Computed properties of CaMgFe6O10 (Amm2)

This crystal was modelled from CaFe3O5 (Cmcm) by replacing 50% of the Ca by Mg in an ordered pattern.

How was it computed?
r2SCAN: meta-GGA DFT (VASP), gave the structure
PBEsol: plane-wave DFT (VASP), relaxed for itself

Computing times, on virtual CPUs of a shared Intel Xeon server
Method | k-points | One run
r2SCAN (VASP) | 12×12×3 | 52 min on 16 CPUs
PBEsol (VASP) | 12×12×3 | 11 min on 16 CPUs
HLE17 (VASP) | 12×12×3 | 61 min on 16 CPUs
One run is the wall time to compute the 18-atom cell from scratch, at fixed geometry with those k-points, plus any analysis of its bands, orbitals and charges, which differs between methods.

r2SCAN tends to overstate a metal's moments. r2SCAN often misses the gap of magnetic compounds like this one. The density of states is a broadened average over interpolated bands, and can be 20% or more from the value at the Fermi level itself. Bulk CaMgFe6O10 was computed with parallel spins. At its relaxed geometry under PBEsol, one antiparallel start ends about 40 meV per magnetic atom higher, and no other order was tried. That test may not hold for r2SCAN, which finds much larger moments.

Where are the atoms?
data_CaMgFe6O10
_symmetry_space_group_name_H-M 'Amm2'
_symmetry_Int_Tables_number 38
_cell_length_a 12.639
_cell_length_b 2.959
_cell_length_c 9.846
_cell_angle_alpha 90
_cell_angle_beta 90
_cell_angle_gamma 90
loop_
_atom_site_label
_atom_site_fract_x
_atom_site_fract_y
_atom_site_fract_z
O1 0.5 0 0.8354
O2 0 0 0.1914
O3 0.3955 0 0.0908
O4 0.1171 0 0.9044
O5 0.2994 0 0.3569
O6 0.2076 0 0.6382
Mg1 0.5 0 0.4837
Ca1 0 0 0.5144
Fe1 0.2555 0 0.9983
Fe2 0.1422 0 0.2631
Fe3 0.3671 0 0.7358

What does the calculation predict?
Property | r2SCAN | PBEsol
Formation energy (eV/atom) | −1.911 | n/a
Spin moment per atom (μB) | 1.56 | 1.11
Volume per atom (Å³) | 10.23 | n/a
Density of states within 0.4 eV of E_F (states/eV per atom) | 0.29 | 0.61

It has no band gap in r2SCAN, and the states at the Fermi level are mainly Fe d. PBEsol+DMFT in the program w2dynamics has no result, as it moved more charge than its fixed density allows.

What is known of its stability?
At 0 K, the machine-learned potential PET-OMat-S finds it unstable against strain.